Relaxed structures: TiV3O6

In TiV3O6, every Ti atom was replaced by Cr, Ru or Ir. Each began in the structure of TiV3O6, and the atoms and the lattice relaxed within its symmetry.

CrV3O6 (R3m), held on the lattice of TiV3O6, relaxed in PBE (Quantum ESPRESSO) (doubtful):
{"group": "R3m", "cell": {"a": 6.089, "c": 18.627}, "sites": [["Cr", "3a", 0, 0, 0.5568], ["O", "9b", 0.009, 0.5045, 0.757], ["O", "9b", 0.1699, 0.3397, 0.5758], ["V", "3a", 0, 0, 0.072], ["V", "3a", 0, 0, 0.4467], ["V", "3a", 0, 0, 0.9262]]}
